Relaxed structures: Ta3NbP4

One point defect at a time was put into Ta3NbP4: P vacancy (site 1 of 4); P vacancy (site 2 of 4); P vacancy (site 3 of 4). The perfect cell has 32 atoms. Its lattice was held, and the atoms relaxed.

Ta3NbP4 (Pmm2), relaxed in r2SCAN:
{"group": "Pmm2", "cell": {"a": 3.325, "b": 3.329, "c": 11.413}, "sites": [["Nb", "1d", 0.5, 0.5, 0.7507], ["P", "1a", 0, 0, 0.8343], ["P", "1b", 0, 0.5, 0.5831], ["P", "1c", 0.5, 0, 0.0837], ["P", "1d", 0.5, 0.5, 0.3333], ["Ta", "1a", 0, 0, 0.2502], ["Ta", "1b", 0, 0.5, 0.0009], ["Ta", "1c", 0.5, 0, 0.4999]]}

Ta3NbP4 (Pmm2), relaxed in PBEsol:
{"group": "Pmm2", "cell": {"a": 3.309, "b": 3.314, "c": 11.286}, "sites": [["Nb", "1d", 0.5, 0.5, 0.7509], ["P", "1a", 0, 0, 0.8336], ["P", "1b", 0, 0.5, 0.5832], ["P", "1c", 0.5, 0, 0.0833], ["P", "1d", 0.5, 0.5, 0.3332], ["Ta", "1a", 0, 0, 0.2505], ["Ta", "1b", 0, 0.5, 0.0008], ["Ta", "1c", 0.5, 0, 0.5004]]}

A neutral P vacancy (site 1 of 4) in Ta3NbP4 (Pmm2), 32-atom cell, relaxed in r2SCAN:
{"group": "Fmm2", "cell": {"a": 6.659, "b": 13.3, "c": 22.825}, "sites": [["Nb", "8c", 0, 0.1254, 0.3752], ["Nb", "8c", 0, 0.1265, 0.8753], ["P", "4a", 0, 0, 0.4589], ["P", "8b", 0.25, 0.25, 0.3328], ["P", "8c", 0, 0.124, 0.0815], ["P", "8c", 0, 0.1259, 0.5828], ["P", "8c", 0, 0.2482, 0.959], ["P", "8d", 0.2454, 0, 0.8349], ["P", "16e", 0.2495, 0.1246, 0.208], ["Ta", "4a", 0, 0, 0.2501], ["Ta", "4a", 0, 0, 0.7502], ["Ta", "8b", 0.25, 0.25, 0.1245], ["Ta", "8c", 0, 0.2498, 0.2495], ["Ta", "8d", 0.2491, 0, 0.1246], ["Ta", "16e", 0.2465, 0.1264, 0.4996]]}

A neutral P vacancy (site 1 of 4) in Ta3NbP4 (Pmm2), 32-atom cell, relaxed in PBEsol:
{"group": "Fmm2", "cell": {"a": 6.629, "b": 13.235, "c": 22.571}, "sites": [["Nb", "8c", 0, 0.1254, 0.1251], ["Nb", "8c", 0, 0.1262, 0.6244], ["P", "4a", 0, 0, 0.0412], ["P", "8b", 0.25, 0.25, 0.1667], ["P", "8c", 0, 0.124, 0.4182], ["P", "8c", 0, 0.1258, 0.9176], ["P", "8c", 0, 0.249, 0.541], ["P", "8d", 0.2456, 0, 0.6648], ["P", "16e", 0.2496, 0.1246, 0.2918], ["Ta", "4a", 0, 0, 0.2499], ["Ta", "4a", 0, 0, 0.7499], ["Ta", "8b", 0.25, 0.25, 0.3756], ["Ta", "8c", 0, 0.2499, 0.2505], ["Ta", "8d", 0.2496, 0, 0.3755], ["Ta", "16e", 0.2485, 0.1259, 0.0008]]}

A neutral P vacancy (site 2 of 4) in Ta3NbP4 (Pmm2), 32-atom cell, relaxed in r2SCAN:
{"group": "Fmm2", "cell": {"a": 6.659, "b": 13.3, "c": 22.825}, "sites": [["Nb", "16e", 0.2427, 0.1258, 0.6244], ["P", "4a", 0, 0, 0.5829], ["P", "8b", 0.25, 0.25, 0.2078], ["P", "8c", 0, 0.1224, 0.9601], ["P", "8c", 0, 0.1254, 0.4581], ["P", "8c", 0, 0.2446, 0.0837], ["P", "8d", 0.2487, 0, 0.207], ["P", "16e", 0.25, 0.1249, 0.3331], ["Ta", "4a", 0, 0, 0.3749], ["Ta", "4a", 0, 0, 0.8751], ["Ta", "8b", 0.25, 0.25, 0.4999], ["Ta", "8c", 0, 0.1248, 0.2497], ["Ta", "8c", 0, 0.1248, 0.7495], ["Ta", "8c", 0, 0.2497, 0.8749], ["Ta", "8d", 0.2446, 0, 0.5002]]}

A neutral P vacancy (site 2 of 4) in Ta3NbP4 (Pmm2), 32-atom cell, relaxed in PBEsol:
{"group": "Fmm2", "cell": {"a": 6.629, "b": 13.235, "c": 22.571}, "sites": [["Nb", "16e", 0.2443, 0.1254, 0.3758], ["P", "4a", 0, 0, 0.4166], ["P", "8b", 0.25, 0.25, 0.2925], ["P", "8c", 0, 0.1227, 0.0399], ["P", "8c", 0, 0.1251, 0.5416], ["P", "8c", 0, 0.2456, 0.9159], ["P", "8d", 0.2488, 0, 0.7929], ["P", "16e", 0.25, 0.1249, 0.6668], ["Ta", "4a", 0, 0, 0.1251], ["Ta", "4a", 0, 0, 0.6252], ["Ta", "8b", 0.25, 0.25, 0.0001], ["Ta", "8c", 0, 0.1249, 0.2507], ["Ta", "8c", 0, 0.1249, 0.7505], ["Ta", "8c", 0, 0.2497, 0.1252], ["Ta", "8d", 0.246, 0, 0.4996]]}

A neutral P vacancy (site 3 of 4) in Ta3NbP4 (Pmm2), 32-atom cell, relaxed in r2SCAN:
{"group": "Fmm2", "cell": {"a": 6.659, "b": 13.3, "c": 22.825}, "sites": [["Nb", "8b", 0.25, 0.25, 0.4992], ["Nb", "8d", 0.2494, 0, 0.4992], ["P", "4a", 0, 0, 0.8337], ["P", "8b", 0.25, 0.25, 0.2083], ["P", "8c", 0, 0.1238, 0.4561], ["P", "8c", 0, 0.1259, 0.957], ["P", "8c", 0, 0.2488, 0.3338], ["P", "8d", 0.245, 0, 0.2106], ["P", "16e", 0.2495, 0.1246, 0.5833], ["Ta", "4a", 0, 0, 0.1256], ["Ta", "4a", 0, 0, 0.6256], ["Ta", "8c", 0, 0.1255, 0.7505], ["Ta", "8c", 0, 0.1264, 0.251], ["Ta", "8c", 0, 0.2498, 0.6249], ["Ta", "16e", 0.2477, 0.1266, 0.8739]]}

A neutral P vacancy (site 3 of 4) in Ta3NbP4 (Pmm2), 32-atom cell, relaxed in PBEsol:
{"group": "Fmm2", "cell": {"a": 6.629, "b": 13.235, "c": 22.571}, "sites": [["Nb", "8b", 0.25, 0.25, 0.001], ["Nb", "8d", 0.2499, 0, 0.5008], ["P", "4a", 0, 0, 0.1661], ["P", "8b", 0.25, 0.25, 0.2915], ["P", "8c", 0, 0.1239, 0.5433], ["P", "8c", 0, 0.1258, 0.043], ["P", "8c", 0, 0.2496, 0.6659], ["P", "8d", 0.2453, 0, 0.7895], ["P", "16e", 0.2496, 0.1246, 0.4168], ["Ta", "4a", 0, 0, 0.3747], ["Ta", "4a", 0, 0, 0.8747], ["Ta", "8c", 0, 0.1254, 0.2498], ["Ta", "8c", 0, 0.126, 0.7488], ["Ta", "8c", 0, 0.2498, 0.3753], ["Ta", "16e", 0.2495, 0.126, 0.1262]]}
